Relaxed structures: GeSn7

A uniaxial stress strained GeSn7 along [110]. Positive strain is tensile. The atoms and the rest of the lattice relaxed, so that the only stress is the imposed one.

GeSn7 (P-43m), relaxed in optB88-vdW (VASP):
{"group": "P-43m", "cell": {"a": 6.538}, "sites": [["Ge", "1a", 0, 0, 0], ["Sn", "3c", 0, 0.5, 0.5], ["Sn", "4e", 0.2422, 0.2422, 0.2422]]}

GeSn7 (P-43m), relaxed in SCAN (VASP):
{"group": "P-43m", "cell": {"a": 6.453}, "sites": [["Ge", "1a", 0, 0, 0], ["Sn", "3c", 0, 0.5, 0.5], ["Sn", "4e", 0.2418, 0.2418, 0.2418]]}

GeSn7 (P-43m), -1.6% uniaxial strain along [110], relaxed in r2SCAN (VASP):
{"group": "Cmm2", "cell": {"a": 8.987, "b": 9.141, "c": 6.505}, "sites": [["Ge", "2a", 0, 0, 0], ["Sn", "2b", 0, 0.5, 0.0026], ["Sn", "4c", 0.25, 0.25, 0.5014], ["Sn", "4d", 0.2422, 0, 0.757], ["Sn", "4e", 0, 0.2411, 0.2403]]}

GeSn7 (P-43m), -1.6% uniaxial strain along [110], relaxed in PBEsol (GPAW):
{"group": "Cmm2", "cell": {"a": 8.935, "b": 9.096, "c": 6.467}, "sites": [["Ge", "2a", 0, 0, 0.0004], ["Sn", "2b", 0, 0.5, 0.0027], ["Sn", "4c", 0.25, 0.25, 0.5016], ["Sn", "4d", 0.2422, 0, 0.7567], ["Sn", "4e", 0, 0.2412, 0.2401]]}

GeSn7 (P-43m), -1.6% uniaxial strain along [110], relaxed in optB88-vdW (VASP):
{"group": "Cmm2", "cell": {"a": 9.098, "b": 9.261, "c": 6.585}, "sites": [["Ge", "2a", 0, 0, 0.0003], ["Sn", "2b", 0, 0.5, 0.0028], ["Sn", "4c", 0.25, 0.25, 0.5015], ["Sn", "4d", 0.2427, 0, 0.7563], ["Sn", "4e", 0, 0.2416, 0.2406]]}

GeSn7 (P-43m), -1.6% uniaxial strain along [110], relaxed in SCAN (VASP):
{"group": "Cmm2", "cell": {"a": 8.98, "b": 9.141, "c": 6.498}, "sites": [["Ge", "2a", 0, 0, 0.0003], ["Sn", "2b", 0, 0.5, 0.0028], ["Sn", "4c", 0.25, 0.25, 0.5016], ["Sn", "4d", 0.2423, 0, 0.7567], ["Sn", "4e", 0, 0.2413, 0.2403]]}

GeSn7 (P-43m), -0.8% uniaxial strain along [110], relaxed in r2SCAN (VASP):
{"group": "Cmm2", "cell": {"a": 9.06, "b": 9.137, "c": 6.481}, "sites": [["Ge", "2a", 0, 0, 0], ["Sn", "2b", 0, 0.5, 0.0013], ["Sn", "4c", 0.25, 0.25, 0.5007], ["Sn", "4d", 0.2419, 0, 0.7576], ["Sn", "4e", 0, 0.2414, 0.241]]}

GeSn7 (P-43m), -0.8% uniaxial strain along [110], relaxed in PBEsol (GPAW):
{"group": "Cmm2", "cell": {"a": 9.008, "b": 9.088, "c": 6.444}, "sites": [["Ge", "2a", 0, 0, 0.0003], ["Sn", "2b", 0, 0.5, 0.0013], ["Sn", "4c", 0.25, 0.25, 0.5008], ["Sn", "4d", 0.2419, 0, 0.7575], ["Sn", "4e", 0, 0.2415, 0.2409]]}

GeSn7 (P-43m), -0.8% uniaxial strain along [110], relaxed in optB88-vdW (VASP):
{"group": "Cmm2", "cell": {"a": 9.172, "b": 9.254, "c": 6.562}, "sites": [["Ge", "2a", 0, 0, 0.0002], ["Sn", "2b", 0, 0.5, 0.0014], ["Sn", "4c", 0.25, 0.25, 0.5008], ["Sn", "4d", 0.2424, 0, 0.7571], ["Sn", "4e", 0, 0.2419, 0.2414]]}

GeSn7 (P-43m), -0.8% uniaxial strain along [110], relaxed in SCAN (VASP):
{"group": "Cmm2", "cell": {"a": 9.053, "b": 9.134, "c": 6.475}, "sites": [["Ge", "2a", 0, 0, 0.0002], ["Sn", "2b", 0, 0.5, 0.0013], ["Sn", "4c", 0.25, 0.25, 0.5008], ["Sn", "4d", 0.242, 0, 0.7574], ["Sn", "4e", 0, 0.2416, 0.241]]}

GeSn7 (P-43m), +0.8% uniaxial strain along [110], relaxed in r2SCAN (VASP):
{"group": "Cmm2", "cell": {"a": 9.131, "b": 9.207, "c": 6.435}, "sites": [["Ge", "2a", 0, 0, 0], ["Sn", "2b", 0, 0.5, 0.0013], ["Sn", "4c", 0.25, 0.25, 0.5007], ["Sn", "4d", 0.242, 0, 0.7576], ["Sn", "4e", 0, 0.2415, 0.241]]}

GeSn7 (P-43m), +0.8% uniaxial strain along [110], relaxed in PBEsol (GPAW):
{"group": "Cmm2", "cell": {"a": 9.072, "b": 9.153, "c": 6.398}, "sites": [["Ge", "2a", 0, 0, 0.0003], ["Sn", "2b", 0, 0.5, 0.0013], ["Sn", "4c", 0.25, 0.25, 0.5008], ["Sn", "4d", 0.2419, 0, 0.7575], ["Sn", "4e", 0, 0.2416, 0.2409]]}

GeSn7 (P-43m), +0.8% uniaxial strain along [110], relaxed in optB88-vdW (VASP):
{"group": "Cmm2", "cell": {"a": 9.24, "b": 9.32, "c": 6.515}, "sites": [["Ge", "2a", 0, 0, 0.0002], ["Sn", "2b", 0, 0.5, 0.0013], ["Sn", "4c", 0.25, 0.25, 0.5008], ["Sn", "4d", 0.2424, 0, 0.7571], ["Sn", "4e", 0, 0.242, 0.2414]]}

GeSn7 (P-43m), +0.8% uniaxial strain along [110], relaxed in SCAN (VASP):
{"group": "Cmm2", "cell": {"a": 9.12, "b": 9.199, "c": 6.431}, "sites": [["Ge", "2a", 0, 0, 0.0003], ["Sn", "2b", 0, 0.5, 0.0011], ["Sn", "4c", 0.25, 0.25, 0.5008], ["Sn", "4d", 0.242, 0, 0.7574], ["Sn", "4e", 0, 0.2417, 0.2411]]}

GeSn7 (P-43m), +1.6% uniaxial strain along [110], relaxed in r2SCAN (VASP):
{"group": "Cmm2", "cell": {"a": 9.127, "b": 9.28, "c": 6.413}, "sites": [["Ge", "2a", 0, 0, 0.0002], ["Sn", "2b", 0, 0.5, 0.0024], ["Sn", "4c", 0.25, 0.25, 0.5014], ["Sn", "4d", 0.2422, 0, 0.757], ["Sn", "4e", 0, 0.2413, 0.2404]]}

GeSn7 (P-43m), +1.6% uniaxial strain along [110], relaxed in PBEsol (GPAW):
{"group": "Cmm2", "cell": {"a": 9.066, "b": 9.226, "c": 6.375}, "sites": [["Ge", "2a", 0, 0, 0.0006], ["Sn", "2b", 0, 0.5, 0.0025], ["Sn", "4c", 0.25, 0.25, 0.5016], ["Sn", "4d", 0.2421, 0, 0.7567], ["Sn", "4e", 0, 0.2414, 0.2401]]}

GeSn7 (P-43m), +1.6% uniaxial strain along [110], relaxed in optB88-vdW (VASP):
{"group": "Cmm2", "cell": {"a": 9.234, "b": 9.394, "c": 6.49}, "sites": [["Ge", "2a", 0, 0, 0.0005], ["Sn", "2b", 0, 0.5, 0.0025], ["Sn", "4c", 0.25, 0.25, 0.5015], ["Sn", "4d", 0.2426, 0, 0.7563], ["Sn", "4e", 0, 0.2419, 0.2407]]}

GeSn7 (P-43m), +1.6% uniaxial strain along [110], relaxed in SCAN (VASP):
{"group": "Cmm2", "cell": {"a": 9.112, "b": 9.272, "c": 6.408}, "sites": [["Ge", "2a", 0, 0, 0.0005], ["Sn", "2b", 0, 0.5, 0.0025], ["Sn", "4c", 0.25, 0.25, 0.5016], ["Sn", "4d", 0.2422, 0, 0.7567], ["Sn", "4e", 0, 0.2415, 0.2403]]}

GeSn7 (P-43m), +1.6% uniaxial strain along [110], other dimensions held, relaxed in r2SCAN (VASP):
{"group": "Cmm2", "cell": {"a": 9.134, "b": 9.28, "c": 6.458}, "sites": [["Ge", "2a", 0, 0, 0.0003], ["Sn", "2b", 0, 0.5, 0.0021], ["Sn", "4c", 0.25, 0.25, 0.5013], ["Sn", "4d", 0.2421, 0, 0.757], ["Sn", "4e", 0, 0.2414, 0.2405]]}

GeSn7 (P-43m), +1.6% uniaxial strain along [110], other dimensions held, relaxed in PBEsol (GPAW):
{"group": "Cmm2", "cell": {"a": 9.08, "b": 9.226, "c": 6.421}, "sites": [["Ge", "2a", 0, 0, 0.0006], ["Sn", "2b", 0, 0.5, 0.0022], ["Sn", "4c", 0.25, 0.25, 0.5014], ["Sn", "4d", 0.2421, 0, 0.7568], ["Sn", "4e", 0, 0.2415, 0.2404]]}

GeSn7 (P-43m), +1.6% uniaxial strain along [110], other dimensions held, relaxed in optB88-vdW (VASP):
{"group": "Cmm2", "cell": {"a": 9.246, "b": 9.394, "c": 6.538}, "sites": [["Ge", "2a", 0, 0, 0.0004], ["Sn", "2b", 0, 0.5, 0.0023], ["Sn", "4c", 0.25, 0.25, 0.5014], ["Sn", "4d", 0.2426, 0, 0.7564], ["Sn", "4e", 0, 0.2419, 0.2409]]}

GeSn7 (P-43m), +1.6% uniaxial strain along [110], other dimensions held, relaxed in SCAN (VASP):
{"group": "Cmm2", "cell": {"a": 9.126, "b": 9.272, "c": 6.453}, "sites": [["Ge", "2a", 0, 0, 0.0005], ["Sn", "2b", 0, 0.5, 0.0022], ["Sn", "4c", 0.25, 0.25, 0.5014], ["Sn", "4d", 0.2422, 0, 0.7568], ["Sn", "4e", 0, 0.2416, 0.2405]]}
